Relaxed structures: TiAu2

Biaxial strain was applied to TiAu2 in the (100) plane. Positive strain is tensile. The atoms and the rest of the lattice relaxed, so that the only stress is the imposed one.

TiAu2 (I4/mmm), -2.4% biaxial strain in the (100) plane, spin-polarized, relaxed in r2SCAN:
{"group": "Immm", "cell": {"a": 3.351, "b": 3.581, "c": 8.382}, "sites": [["Au", "4i", 0, 0, 0.3345], ["Ti", "2a", 0, 0, 0]]}

TiAu2 (I4/mmm), -2.4% biaxial strain in the (100) plane, spin-polarized, relaxed in PBEsol:
{"group": "Immm", "cell": {"a": 3.333, "b": 3.556, "c": 8.256}, "sites": [["Au", "4i", 0, 0, 0.3339], ["Ti", "2a", 0, 0, 0]]}

TiAu2 (I4/mmm), -2.4% biaxial strain in the (100) plane, spin-polarized, relaxed in HSE06:
{"group": "Immm", "cell": {"a": 3.346, "b": 3.579, "c": 8.453}, "sites": [["Au", "4i", 0, 0, 0.335], ["Ti", "2a", 0, 0, 0]]}

TiAu2 (I4/mmm), -1.2% biaxial strain in the (100) plane, spin-polarized, relaxed in r2SCAN:
{"group": "Immm", "cell": {"a": 3.392, "b": 3.507, "c": 8.485}, "sites": [["Au", "4i", 0, 0, 0.335], ["Ti", "2a", 0, 0, 0]]}

TiAu2 (I4/mmm), -1.2% biaxial strain in the (100) plane, spin-polarized, relaxed in PBEsol:
{"group": "Immm", "cell": {"a": 3.374, "b": 3.486, "c": 8.358}, "sites": [["Au", "4i", 0, 0, 0.3344], ["Ti", "2a", 0, 0, 0]]}

TiAu2 (I4/mmm), -1.2% biaxial strain in the (100) plane, spin-polarized, relaxed in HSE06:
{"group": "Immm", "cell": {"a": 3.388, "b": 3.501, "c": 8.557}, "sites": [["Au", "4i", 0, 0, 0.3355], ["Ti", "2a", 0, 0, 0]]}

TiAu2 (I4/mmm), +1.2% biaxial strain in the (100) plane, spin-polarized, relaxed in r2SCAN:
{"group": "Immm", "cell": {"a": 3.366, "b": 3.474, "c": 8.691}, "sites": [["Au", "4i", 0, 0, 0.3362], ["Ti", "2a", 0, 0, 0]]}

TiAu2 (I4/mmm), +1.2% biaxial strain in the (100) plane, spin-polarized, relaxed in PBEsol:
{"group": "Immm", "cell": {"a": 3.344, "b": 3.456, "c": 8.561}, "sites": [["Au", "4i", 0, 0, 0.3356], ["Ti", "2a", 0, 0, 0]]}

TiAu2 (I4/mmm), +1.2% biaxial strain in the (100) plane, spin-polarized, relaxed in HSE06:
{"group": "Immm", "cell": {"a": 3.351, "b": 3.47, "c": 8.764}, "sites": [["Au", "4i", 0, 0, 0.3367], ["Ti", "2a", 0, 0, 0]]}

TiAu2 (I4/mmm), +2.4% biaxial strain in the (100) plane, spin-polarized, relaxed in r2SCAN:
{"group": "Immm", "cell": {"a": 3.299, "b": 3.516, "c": 8.794}, "sites": [["Au", "4i", 0, 0, 0.3368], ["Ti", "2a", 0, 0, 0]]}

TiAu2 (I4/mmm), +2.4% biaxial strain in the (100) plane, spin-polarized, relaxed in PBEsol:
{"group": "Immm", "cell": {"a": 3.279, "b": 3.497, "c": 8.662}, "sites": [["Au", "4i", 0, 0, 0.3362], ["Ti", "2a", 0, 0, 0]]}

TiAu2 (I4/mmm), +2.4% biaxial strain in the (100) plane, spin-polarized, relaxed in HSE06:
{"group": "Immm", "cell": {"a": 3.287, "b": 3.511, "c": 8.868}, "sites": [["Au", "4i", 0, 0, 0.3373], ["Ti", "2a", 0, 0, 0]]}

TiAu2 (I4/mmm), +2.4% biaxial strain in the (100) plane, other dimensions held, spin-polarized, relaxed in r2SCAN:
{"group": "Immm", "cell": {"a": 3.433, "b": 3.516, "c": 8.794}, "sites": [["Au", "4i", 0, 0, 0.3363], ["Ti", "2a", 0, 0, 0]]}

TiAu2 (I4/mmm), +2.4% biaxial strain in the (100) plane, other dimensions held, spin-polarized, relaxed in PBEsol:
{"group": "Immm", "cell": {"a": 3.415, "b": 3.497, "c": 8.662}, "sites": [["Au", "4i", 0, 0, 0.3356], ["Ti", "2a", 0, 0, 0]]}

TiAu2 (I4/mmm), +2.4% biaxial strain in the (100) plane, other dimensions held, spin-polarized, relaxed in HSE06:
{"group": "Immm", "cell": {"a": 3.429, "b": 3.511, "c": 8.868}, "sites": [["Au", "4i", 0, 0, 0.3372], ["Ti", "2a", 0, 0, 0]]}
